Relaxed structures: Mg2AgInSe4

The amount of Au in Mg2AgInSe4 was varied, by putting it in place of one Mg atom in cells of 64, 40 and 16 atoms. In each cell the atoms and the lattice relaxed.

Au substituting for Mg in Mg2AgInSe4 (I-42m), 6.25% Au, spin-polarized, relaxed in r2SCAN (our DFT code):
{"group": "I-4", "cell": {"a": 12.187, "c": 23.381}, "sites": [["Ag", "8g", 0.0001, 0.7505, 0.3761], ["Ag", "8g", 0.0027, 0.251, 0.8752], ["Au", "2d", 0, 0.5, 0.75], ["In", "8g", 0.0008, 0.7494, 0.1249], ["In", "8g", 0.0027, 0.749, 0.627], ["Mg", "2a", 0, 0, 0], ["Mg", "2b", 0, 0, 0.5], ["Mg", "2c", 0, 0.5, 0.25], ["Mg", "4e", 0, 0, 0.2495], ["Mg", "4f", 0, 0.5, 0.501], ["Mg", "8g", 0.2474, 0.7474, 0.2518], ["Mg", "8g", 0.2484, 0.2498, 0.5011], ["Se", "8g", 0.1212, 0.3724, 0.562], ["Se", "8g", 0.1217, 0.3726, 0.0601], ["Se", "8g", 0.1221, 0.1262, 0.6893], ["Se", "8g", 0.1222, 0.8717, 0.5602], ["Se", "8g", 0.1222, 0.127, 0.1885], ["Se", "8g", 0.1227, 0.6262, 0.1893], ["Se", "8g", 0.1233, 0.8715, 0.0599], ["Se", "8g", 0.1274, 0.6287, 0.6918]]}

Au substituting for Mg in Mg2AgInSe4 (I-42m), 6.25% Au, spin-polarized, relaxed in PBEsol (our DFT code):
{"group": "I-4", "cell": {"a": 12.1, "c": 23.297}, "sites": [["Ag", "8g", 0.0004, 0.7508, 0.3761], ["Ag", "8g", 0.0025, 0.2502, 0.8754], ["Au", "2d", 0, 0.5, 0.75], ["In", "8g", 0.0004, 0.7491, 0.125], ["In", "8g", 0.0029, 0.7485, 0.6271], ["Mg", "2a", 0, 0, 0], ["Mg", "2b", 0, 0, 0.5], ["Mg", "2c", 0, 0.5, 0.25], ["Mg", "4e", 0, 0, 0.2496], ["Mg", "4f", 0, 0.5, 0.501], ["Mg", "8g", 0.2481, 0.7483, 0.2511], ["Mg", "8g", 0.2482, 0.2499, 0.501], ["Se", "8g", 0.1228, 0.3741, 0.5627], ["Se", "8g", 0.1234, 0.3742, 0.0608], ["Se", "8g", 0.1235, 0.1251, 0.6886], ["Se", "8g", 0.1236, 0.8732, 0.5611], ["Se", "8g", 0.124, 0.1255, 0.188], ["Se", "8g", 0.1245, 0.6246, 0.1885], ["Se", "8g", 0.1247, 0.8728, 0.0608], ["Se", "8g", 0.1252, 0.3723, 0.809]]}

Au substituting for Mg in Mg2AgInSe4 (I-42m), 6.25% Au, spin-polarized, relaxed in HSE06 (VASP):
{"group": "I-4", "cell": {"a": 12.19, "c": 23.402}, "sites": [["Ag", "8g", 0, 0.7504, 0.3761], ["Ag", "8g", 0.0023, 0.251, 0.8749], ["Au", "2d", 0, 0.5, 0.75], ["In", "8g", 0.001, 0.7496, 0.1246], ["In", "8g", 0.0024, 0.7491, 0.6271], ["Mg", "2a", 0, 0, 0], ["Mg", "2b", 0, 0, 0.5], ["Mg", "2c", 0, 0.5, 0.25], ["Mg", "4e", 0, 0, 0.2494], ["Mg", "4f", 0, 0.5, 0.5011], ["Mg", "8g", 0.2468, 0.253, 0.2481], ["Mg", "8g", 0.2484, 0.2499, 0.5011], ["Se", "8g", 0.1207, 0.372, 0.562], ["Se", "8g", 0.1212, 0.3722, 0.06], ["Se", "8g", 0.1214, 0.1277, 0.1885], ["Se", "8g", 0.1216, 0.871, 0.5603], ["Se", "8g", 0.1217, 0.1264, 0.6894], ["Se", "8g", 0.122, 0.6266, 0.1893], ["Se", "8g", 0.1232, 0.8713, 0.0598], ["Se", "8g", 0.1267, 0.6297, 0.6924]]}

Au substituting for Mg in Mg2AgInSe4 (I-42m), 10% Au, spin-polarized, relaxed in r2SCAN (our DFT code):
{"group": "I-4", "cell": {"a": 13.648, "c": 11.644}, "sites": [["Ag", "2b", 0, 0, 0.5], ["Ag", "8g", 0.1007, 0.3025, 0.0007], ["Au", "2c", 0, 0.5, 0.25], ["In", "2a", 0, 0, 0], ["In", "8g", 0.0971, 0.2998, 0.4963], ["Mg", "2d", 0, 0.5, 0.75], ["Mg", "8g", 0.1006, 0.7983, 0.7521], ["Mg", "8g", 0.1014, 0.8043, 0.2474], ["Se", "8g", 0.0486, 0.154, 0.6291], ["Se", "8g", 0.0498, 0.1472, 0.1282], ["Se", "8g", 0.0502, 0.6541, 0.3657], ["Se", "8g", 0.0536, 0.6473, 0.8735], ["Se", "8g", 0.2473, 0.25, 0.3719]]}

Au substituting for Mg in Mg2AgInSe4 (I-42m), 10% Au, spin-polarized, relaxed in PBEsol (our DFT code):
{"group": "I-4", "cell": {"a": 13.541, "c": 11.616}, "sites": [["Ag", "2b", 0, 0, 0.5], ["Ag", "8g", 0.1013, 0.3014, 0.9995], ["Au", "2c", 0, 0.5, 0.25], ["In", "2a", 0, 0, 0], ["In", "8g", 0.0962, 0.3, 0.4964], ["Mg", "2d", 0, 0.5, 0.75], ["Mg", "8g", 0.1004, 0.7986, 0.7523], ["Mg", "8g", 0.1013, 0.8032, 0.2485], ["Se", "8g", 0.0482, 0.1519, 0.6276], ["Se", "8g", 0.05, 0.1494, 0.1267], ["Se", "8g", 0.0516, 0.648, 0.8749], ["Se", "8g", 0.0523, 0.6513, 0.3675], ["Se", "8g", 0.2482, 0.2496, 0.3731]]}

Au substituting for Mg in Mg2AgInSe4 (I-42m), 10% Au, spin-polarized, relaxed in HSE06 (VASP):
{"group": "I-4", "cell": {"a": 13.652, "c": 11.638}, "sites": [["Ag", "2b", 0, 0, 0.5], ["Ag", "8g", 0.1004, 0.3022, 0.0017], ["Au", "2c", 0, 0.5, 0.25], ["In", "2a", 0, 0, 0], ["In", "8g", 0.0976, 0.3, 0.4957], ["Mg", "2d", 0, 0.5, 0.75], ["Mg", "8g", 0.1005, 0.798, 0.752], ["Mg", "8g", 0.1017, 0.805, 0.2474], ["Se", "8g", 0.0486, 0.155, 0.6285], ["Se", "8g", 0.0494, 0.6547, 0.3644], ["Se", "8g", 0.0495, 0.1463, 0.1289], ["Se", "8g", 0.0539, 0.647, 0.8737], ["Se", "8g", 0.2474, 0.2501, 0.3718]]}

Au substituting for Mg in Mg2AgInSe4 (I-42m), 25% Au, relaxed in r2SCAN (our DFT code):
16
Lattice="-3.0291 3.0622 5.8251 3.0291 -3.0622 5.8251 6.0628 6.1288 0" pbc="T T T"
Se 1.464 1.59 1.497
Se 4.496 4.58 1.506
Mg 0.001 3.063 3.017
Mg 3.033 6.128 2.955
Se 1.524 -1.511 4.266
Se 4.537 1.513 4.266
Se 1.489 4.639 4.388
Se 4.576 7.616 4.388
In 0.061 -0.028 5.831
In 5.999 0.03 5.831
Ag 3.077 3.033 5.829
Ag 9.047 3.098 5.829
Se 1.567 1.474 7.322
Se 4.598 4.613 7.331
Au 0.001 3.063 8.578
Mg 3.033 6.128 8.717

Au substituting for Mg in Mg2AgInSe4 (I-42m), 25% Au, relaxed in PBEsol (our DFT code):
16
Lattice="-2.9988 3.0241 5.8687 2.9988 -3.0241 5.8687 5.9815 6.0321 0" pbc="T T T"
Se 1.453 1.504 1.494
Se 4.451 4.511 1.498
Mg -0.004 3.02 2.981
Mg 2.987 6.036 2.963
Se 1.536 -1.502 4.336
Se 4.453 1.494 4.336
Se 1.481 4.543 4.415
Se 4.493 7.529 4.415
In 0.06 -0.002 5.868
In 5.93 -0.006 5.868
Ag 3.036 3.007 5.872
Ag 8.935 3.018 5.872
Se 1.538 1.512 7.362
Se 4.521 4.537 7.367
Au -0.004 3.02 8.726
Mg 2.987 6.036 8.789

Au substituting for Mg in Mg2AgInSe4 (I-42m), 25% Au, relaxed in HSE06 (VASP):
16
Lattice="-3.0565 3.0939 5.7404 3.0565 -3.0939 5.7404 6.0949 6.1698 0" pbc="T T T"
Se 1.476 1.632 1.5
Se 4.508 4.611 1.487
Mg 3.043 6.174 2.919
Mg -0.005 3.089 3.003
Se 1.541 -1.513 4.179
Se 4.563 1.504 4.179
Se 1.485 4.687 4.339
Se 4.601 7.662 4.339
In 0.063 -0.039 5.74
In 6.041 0.03 5.74
Ag 3.091 3.047 5.754
Ag 9.108 3.114 5.754
Se 1.572 1.453 7.241
Se 4.634 4.644 7.228
Au -0.005 3.089 8.377
Mg 3.043 6.174 8.589
